Relaxed structures: Cu2B2SSe3

In Cu2B2SSe3, one S atom in 4 was replaced by P, As or Te. All runs used one cell of 32 atoms, in which the atoms and the lattice relaxed.

Cu2B2SSe3 (C2), relaxed in PBEsol:
{"group": "C2", "cell": {"a": 10.689, "b": 5.219, "c": 5.115, "beta": 117.68}, "sites": [["B", "4c", 0.1216, 0.477, 0.3823], ["Cu", "4c", 0.1159, 0.9989, 0.8518], ["S", "2b", 0, 0.2881, 0.5], ["Se", "2a", 0, 0.6854, 0], ["Se", "4c", 0.2492, 0.232, 0.2908]]}

Cu2B2SSe3 (C2), relaxed in r2SCAN+D4:
{"group": "C2", "cell": {"a": 10.694, "b": 5.244, "c": 5.145, "beta": 117.83}, "sites": [["B", "4c", 0.1215, 0.4771, 0.3819], ["Cu", "4c", 0.1164, 0.999, 0.8525], ["S", "2b", 0, 0.289, 0.5], ["Se", "2a", 0, 0.6843, 0], ["Se", "4c", 0.2493, 0.232, 0.2924]]}

P substituting for S in Cu2B2SSe3 (C2), 1 in 4, spin-polarized, relaxed in r2SCAN:
32
Lattice="2.4324 5.285 -4.5466 2.4324 -5.285 -4.5466 -10.7777 0 0.0088" pbc="T T T"
Cu 3.273 -0.015 -8.41
Se 1.473 -1.406 -7.762
Se -3.955 1.242 -7.753
B -0.142 -0.128 -7.34
P -1.74 -1.108 -6.816
S 3.649 1.542 -6.82
B 2.054 -2.761 -6.289
B -3.339 -0.128 -6.291
B 2.054 2.525 -6.29
Se -4.953 -1.406 -5.869
Se 0.475 1.242 -5.878
Cu -1.355 -2.657 -5.296
Cu -6.754 -0.015 -5.221
Cu -1.337 2.623 -5.206
Se -2.938 -4.303 -4.541
Se 2.412 -1.662 -4.538
Se -2.975 0.982 -4.544
Se -8.325 3.623 -4.547
Cu -4.576 -2.662 -3.879
Cu 0.802 0.002 -3.862
Cu -4.558 2.628 -3.789
Se -0.996 -1.421 -3.255
Se -6.398 1.204 -3.207
B -7.967 -2.76 -2.794
B -2.583 -0.126 -2.823
B -7.967 2.524 -2.795
S -4.173 -1.116 -2.269
S 1.216 1.539 -2.273
B -5.762 -0.126 -1.714
Se -7.35 -1.421 -1.283
Se -1.947 1.204 -1.331
Cu -9.147 0.002 -0.675

P substituting for S in Cu2B2SSe3 (C2), 1 in 4, spin-polarized, relaxed in PBEsol (doubtful):
32
Lattice="2.4134 5.2421 -4.4992 2.4134 -5.2421 -4.4992 -10.7307 0 -0.0115" pbc="T T T"
Cu 3.248 -0.016 -8.312
Se 1.452 -1.394 -7.697
Se -3.95 1.232 -7.694
B -0.156 -0.128 -7.275
P -1.745 -1.101 -6.754
S 3.62 1.531 -6.749
B 2.031 -2.743 -6.229
B -3.335 -0.128 -6.234
B 2.032 2.51 -6.23
Se -4.943 -1.394 -5.812
Se 0.46 1.232 -5.815
Cu -1.353 -2.649 -5.249
Cu -6.738 -0.016 -5.197
Cu -1.343 2.6 -5.168
Se -2.933 -4.254 -4.505
Se 2.392 -1.637 -4.492
Se -2.971 0.988 -4.505
Se -8.296 3.605 -4.518
Cu -4.562 -2.642 -3.842
Cu 0.791 0.001 -3.82
Cu -4.551 2.593 -3.761
Se -0.995 -1.41 -3.238
Se -6.376 1.192 -3.2
B -7.936 -2.732 -2.78
B -2.575 -0.126 -2.8
B -7.935 2.5 -2.781
S -4.159 -1.111 -2.255
S 1.207 1.52 -2.25
B -5.742 -0.126 -1.71
Se -7.323 -1.41 -1.272
Se -1.941 1.192 -1.311
Cu -9.108 0.001 -0.69

P substituting for S in Cu2B2SSe3 (C2), 1 in 4, spin-polarized, relaxed in r2SCAN+D4:
32
Lattice="2.4231 5.266 -4.5257 2.4231 -5.266 -4.5257 -10.7366 0 0.0086" pbc="T T T"
Cu 3.263 -0.016 -8.367
Se 1.467 -1.401 -7.729
Se -3.94 1.238 -7.721
B -0.14 -0.126 -7.306
P -1.734 -1.102 -6.784
S 3.635 1.536 -6.789
B 2.046 -2.751 -6.26
B -3.327 -0.126 -6.262
B 2.046 2.517 -6.263
Se -4.935 -1.401 -5.84
Se 0.473 1.238 -5.848
Cu -1.349 -2.652 -5.274
Cu -6.73 -0.016 -5.201
Cu -1.333 2.613 -5.184
Se -2.927 -4.284 -4.52
Se 2.403 -1.653 -4.516
Se -2.963 0.982 -4.523
Se -8.293 3.613 -4.527
Cu -4.557 -2.653 -3.858
Cu 0.801 0.001 -3.843
Cu -4.542 2.614 -3.769
Se -0.991 -1.416 -3.245
Se -6.375 1.198 -3.194
B -7.936 -2.749 -2.78
B -2.573 -0.126 -2.811
B -7.936 2.515 -2.783
S -4.157 -1.113 -2.259
S 1.212 1.533 -2.263
B -5.74 -0.126 -1.706
Se -7.322 -1.416 -1.273
Se -1.939 1.198 -1.323
Cu -9.115 0.001 -0.675

As substituting for S in Cu2B2SSe3 (C2), 1 in 4, spin-polarized, relaxed in r2SCAN:
32
Lattice="2.4509 5.2879 -4.5658 2.4509 -5.2879 -4.5658 -10.8327 0 0.0229" pbc="T T T"
Cu 3.319 -0.003 -8.448
Se 1.52 -1.406 -7.813
Se -3.983 1.249 -7.762
B -0.071 -0.116 -7.385
As -1.74 -1.169 -6.837
S 3.676 1.555 -6.849
B 2.081 -2.754 -6.322
B -3.408 -0.116 -6.289
B 2.085 2.54 -6.303
Se -5 -1.406 -5.862
Se 0.503 1.249 -5.912
Cu -1.303 -2.73 -5.191
Cu -6.799 -0.003 -5.227
Cu -1.327 2.617 -5.238
Se -2.956 -4.305 -4.552
Se 2.416 -1.656 -4.567
Se -2.975 0.983 -4.557
Se -8.347 3.631 -4.542
Cu -4.604 -2.671 -3.87
Cu 0.809 0.016 -3.887
Cu -4.628 2.558 -3.918
Se -0.985 -1.405 -3.243
Se -6.445 1.205 -3.202
B -8.015 -2.748 -2.806
B -2.596 -0.121 -2.828
B -8.012 2.534 -2.786
S -4.191 -1.109 -2.271
S 1.225 1.545 -2.283
B -5.786 -0.121 -1.715
Se -7.397 -1.405 -1.3
Se -1.937 1.205 -1.341
Cu -9.19 0.016 -0.656

As substituting for S in Cu2B2SSe3 (C2), 1 in 4, spin-polarized, relaxed in PBEsol:
32
Lattice="2.4307 5.242 -4.5183 2.4307 -5.242 -4.5183 -10.7907 0 -0.0029" pbc="T T T"
Cu 3.291 -0.004 -8.352
Se 1.497 -1.394 -7.752
Se -3.985 1.239 -7.707
B -0.085 -0.116 -7.32
As -1.749 -1.162 -6.779
S 3.646 1.541 -6.777
B 2.056 -2.731 -6.263
B -3.414 -0.116 -6.238
B 2.062 2.522 -6.243
Se 0.486 1.239 -5.851
Se -4.996 -1.394 -5.806
Cu -6.79 -0.004 -5.206
Cu -1.336 2.592 -5.205
Cu -1.306 -2.72 -5.147
Se -2.959 -4.256 -4.515
Se 2.393 -1.63 -4.521
Se -2.971 0.986 -4.524
Se -8.323 3.612 -4.519
Cu -4.623 2.522 -3.893
Cu -4.593 -2.65 -3.834
Cu 0.797 0.017 -3.844
Se -0.985 -1.392 -3.227
Se -6.429 1.192 -3.196
B -7.992 -2.72 -2.796
B -2.591 -0.121 -2.809
B -7.986 2.511 -2.776
S -4.18 -1.102 -2.261
S 1.215 1.528 -2.259
B -5.769 -0.121 -1.712
Se -7.375 -1.392 -1.294
Se -1.931 1.192 -1.325
Cu -9.157 0.017 -0.677

As substituting for S in Cu2B2SSe3 (C2), 1 in 4, spin-polarized, relaxed in r2SCAN+D4:
32
Lattice="2.4418 5.2685 -4.5459 2.4418 -5.2685 -4.5459 -10.7901 0 0.024" pbc="T T T"
Cu 3.309 -0.004 -8.408
Se 1.515 -1.401 -7.781
Se -3.966 1.245 -7.73
B -0.069 -0.115 -7.353
As -1.732 -1.165 -6.807
S 3.663 1.55 -6.819
B 2.073 -2.744 -6.296
B -3.396 -0.115 -6.261
B 2.077 2.532 -6.276
Se 0.502 1.245 -5.884
Se -4.98 -1.401 -5.832
Cu -1.296 -2.723 -5.17
Cu -6.774 -0.004 -5.206
Cu -1.323 2.607 -5.218
Se -2.944 -4.286 -4.531
Se 2.407 -1.648 -4.547
Se -2.962 0.982 -4.537
Se -8.313 3.621 -4.521
Cu -4.584 -2.662 -3.85
Cu 0.807 0.016 -3.868
Cu -4.611 2.545 -3.898
Se -0.98 -1.399 -3.231
Se -6.42 1.199 -3.189
B -7.983 -2.737 -2.792
B -2.585 -0.121 -2.816
B -7.98 2.525 -2.772
S -4.174 -1.106 -2.261
S 1.221 1.539 -2.273
B -5.763 -0.121 -1.706
Se -7.368 -1.399 -1.291
Se -1.928 1.199 -1.333
Cu -9.156 0.016 -0.654

Te substituting for S in Cu2B2SSe3 (C2), 1 in 4, relaxed in r2SCAN:
32
Lattice="2.4719 5.287 -4.6216 2.4719 -5.287 -4.6216 -10.8988 0 0.0374" pbc="T T T"
Cu 3.372 0.022 -8.548
Se 1.583 -1.414 -7.939
Se -4.028 1.255 -7.831
B 0.052 -0.072 -7.526
Te -1.742 -1.261 -6.914
S 3.708 1.577 -6.932
B 2.112 -2.75 -6.407
B -3.535 -0.072 -6.302
B 2.126 2.568 -6.342
Se 0.545 1.255 -5.997
Se -5.066 -1.414 -5.889
Cu -6.855 0.022 -5.279
Cu -1.32 2.601 -5.323
Cu -1.227 -2.815 -5.066
Se 2.418 -1.651 -4.654
Se -2.968 -4.301 -4.611
Se -2.987 0.986 -4.595
Se -8.373 3.636 -4.552
Cu -4.728 2.472 -4.14
Cu 0.807 0.033 -3.953
Cu -4.635 -2.686 -3.883
Se -0.962 -1.391 -3.212
Se -6.499 1.204 -3.227
B -8.08 -2.719 -2.864
B -2.606 -0.121 -2.838
B -8.067 2.537 -2.799
S -4.213 -1.106 -2.292
S 1.236 1.54 -2.311
B -5.821 -0.121 -1.746
Se -7.465 -1.391 -1.373
Se -1.928 1.204 -1.357
Cu -9.234 0.033 -0.632

Te substituting for S in Cu2B2SSe3 (C2), 1 in 4, relaxed in PBEsol:
32
Lattice="2.449 5.2394 -4.5761 2.449 -5.2394 -4.5761 -10.8491 0 0.0095" pbc="T T T"
Cu 3.339 0.022 -8.462
Se 1.559 -1.404 -7.882
Se -4.026 1.244 -7.781
B 0.036 -0.072 -7.462
Te -1.751 -1.255 -6.859
S 3.673 1.558 -6.864
B 2.084 -2.725 -6.352
B -3.538 -0.072 -6.257
B 2.101 2.547 -6.281
Se 0.524 1.244 -5.938
Se -5.061 -1.404 -5.836
Cu -6.842 0.022 -5.257
Cu -1.331 2.575 -5.289
Cu -1.23 -2.796 -5.022
Se -2.97 -4.255 -4.577
Se 2.392 -1.625 -4.611
Se -2.981 0.984 -4.566
Se -8.343 3.615 -4.532
Cu -4.721 2.443 -4.121
Cu -4.621 -2.664 -3.853
Cu 0.795 0.036 -3.915
Se -0.96 -1.376 -3.194
Se -6.478 1.191 -3.222
B -8.053 -2.692 -2.862
B -2.602 -0.122 -2.822
B -8.035 2.514 -2.791
S -4.2 -1.102 -2.283
S 1.224 1.52 -2.288
B -5.799 -0.122 -1.744
Se -7.44 -1.376 -1.373
Se -1.922 1.191 -1.345
Cu -9.196 0.036 -0.652

Te substituting for S in Cu2B2SSe3 (C2), 1 in 4, relaxed in r2SCAN+D4:
32
Lattice="2.4618 5.266 -4.6024 2.4618 -5.266 -4.6024 -10.8556 0 0.0364" pbc="T T T"
Cu 3.361 0.022 -8.511
Se 1.577 -1.409 -7.91
Se -4.012 1.251 -7.801
B 0.052 -0.072 -7.495
Te -1.735 -1.259 -6.885
S 3.693 1.57 -6.904
B 2.102 -2.74 -6.382
B -3.522 -0.072 -6.276
B 2.117 2.559 -6.314
Se 0.541 1.251 -5.97
Se -5.047 -1.409 -5.861
Cu -6.831 0.022 -5.26
Cu -1.317 2.59 -5.303
Cu -1.22 -2.805 -5.043
Se -2.958 -4.282 -4.593
Se 2.407 -1.642 -4.636
Se -2.974 0.984 -4.576
Se -8.339 3.624 -4.532
Cu -4.712 2.461 -4.126
Cu -4.615 -2.676 -3.866
Cu 0.805 0.034 -3.936
Se -0.957 -1.384 -3.199
Se -6.474 1.198 -3.216
B -8.049 -2.707 -2.854
B -2.596 -0.121 -2.827
B -8.034 2.526 -2.786
S -4.197 -1.103 -2.283
S 1.231 1.532 -2.301
B -5.798 -0.121 -1.739
Se -7.437 -1.384 -1.367
Se -1.92 1.198 -1.35
Cu -9.199 0.034 -0.63
